Relaxed structures: Ca3La5

One point defect at a time was put into Ca3La5: Ca vacancy (next to 12 Ca); La vacancy (site 1 of 3). The perfect cell has 32 atoms. Its lattice was held, and the atoms relaxed.

Ca3La5 (P4/mmm), relaxed in r2SCAN (VASP):
{"group": "P4/mmm", "cell": {"a": 3.796, "c": 21.916}, "sites": [["Ca", "1a", 0, 0, 0], ["Ca", "2h", 0.5, 0.5, 0.1332], ["La", "1b", 0, 0, 0.5], ["La", "2g", 0, 0, 0.2663], ["La", "2h", 0.5, 0.5, 0.3795]]}

Ca3La5 (P4/mmm), relaxed in PBEsol (VASP):
{"group": "P4/mmm", "cell": {"a": 3.681, "c": 21.408}, "sites": [["Ca", "1a", 0, 0, 0], ["Ca", "2h", 0.5, 0.5, 0.1348], ["La", "1b", 0, 0, 0.5], ["La", "2g", 0, 0, 0.2671], ["La", "2h", 0.5, 0.5, 0.3802]]}

A neutral Ca vacancy (next to 12 Ca) in Ca3La5 (P4/mmm), 32-atom cell, relaxed in r2SCAN (VASP):
{"group": "I4/mmm", "cell": {"a": 7.593, "c": 43.833}, "sites": [["Ca", "2b", 0, 0, 0.5], ["Ca", "4c", 0, 0.5, 0], ["Ca", "16m", 0.2497, 0.2497, 0.0663], ["La", "4d", 0, 0.5, 0.25], ["La", "4e", 0, 0, 0.1341], ["La", "4e", 0, 0, 0.2495], ["La", "4e", 0, 0, 0.3675], ["La", "8g", 0, 0.5, 0.1319], ["La", "16m", 0.2483, 0.2483, 0.3105]]}

A neutral Ca vacancy (next to 12 Ca) in Ca3La5 (P4/mmm), 32-atom cell, relaxed in PBEsol (VASP):
{"group": "I4/mmm", "cell": {"a": 7.363, "c": 42.816}, "sites": [["Ca", "2b", 0, 0, 0.5], ["Ca", "4c", 0, 0.5, 0], ["Ca", "16m", 0.2497, 0.2497, 0.067], ["La", "4d", 0, 0.5, 0.25], ["La", "4e", 0, 0, 0.1341], ["La", "4e", 0, 0, 0.2498], ["La", "4e", 0, 0, 0.3668], ["La", "8g", 0, 0.5, 0.1328], ["La", "16m", 0.2494, 0.2494, 0.31]]}

A neutral La vacancy (site 1 of 3) in Ca3La5 (P4/mmm), 32-atom cell, relaxed in r2SCAN (VASP):
{"group": "Cm", "cell": {"a": 10.738, "b": 43.833, "c": 7.593, "beta": 135.0}, "sites": [["Ca", "4b", 0.0009, 0.1816, 0.4992], ["Ca", "4b", 0.0014, 0.1832, 0.9989], ["Ca", "4b", 0.0023, 0.3194, 0.9994], ["Ca", "4b", 0.0024, 0.3172, 0.4991], ["Ca", "4b", 0.2518, 0.25, 0.9996], ["Ca", "4b", 0.2519, 0.2498, 0.4995], ["La", "2a", 0.234, 0.5, 0.4441], ["La", "2a", 0.2416, 0.5, 0.01], ["La", "2a", 0.2571, 0, 0.6612], ["La", "4b", 0.007, 0.4329, 0.0043], ["La", "4b", 0.0206, 0.0485, 0.0122], ["La", "4b", 0.2459, 0.115, 0.4733], ["La", "4b", 0.2466, 0.1155, 0.9984], ["La", "4b", 0.2571, 0.3858, 0.5313], ["La", "4b", 0.2576, 0.3844, 0.9923], ["La", "4b", 0.4886, 0.0515, 0.4898], ["La", "4b", 0.4899, 0.4377, 0.4837]]}

A neutral La vacancy (site 1 of 3) in Ca3La5 (P4/mmm), 32-atom cell, relaxed in PBEsol (VASP):
{"group": "Cm", "cell": {"a": 10.413, "b": 42.816, "c": 7.363, "beta": 135.0}, "sites": [["Ca", "4b", 0.0001, 0.1804, 0.4992], ["Ca", "4b", 0.0005, 0.1823, 0.9992], ["Ca", "4b", 0.0018, 0.3181, 0.5002], ["Ca", "4b", 0.0026, 0.3202, 0.0009], ["Ca", "4b", 0.2513, 0.2499, 0.0001], ["Ca", "4b", 0.2513, 0.2498, 0.5001], ["La", "2a", 0.2392, 0.5, 0.4554], ["La", "2a", 0.2463, 0.5, 0.0124], ["La", "2a", 0.2563, 0, 0.634], ["La", "4b", 0.0053, 0.4354, 0.0025], ["La", "4b", 0.0204, 0.0496, 0.011], ["La", "4b", 0.2465, 0.1147, 0.4791], ["La", "4b", 0.2481, 0.1149, 0.002], ["La", "4b", 0.255, 0.3859, 0.9896], ["La", "4b", 0.2551, 0.3865, 0.5292], ["La", "4b", 0.4876, 0.0518, 0.4845], ["La", "4b", 0.494, 0.4384, 0.4901]]}
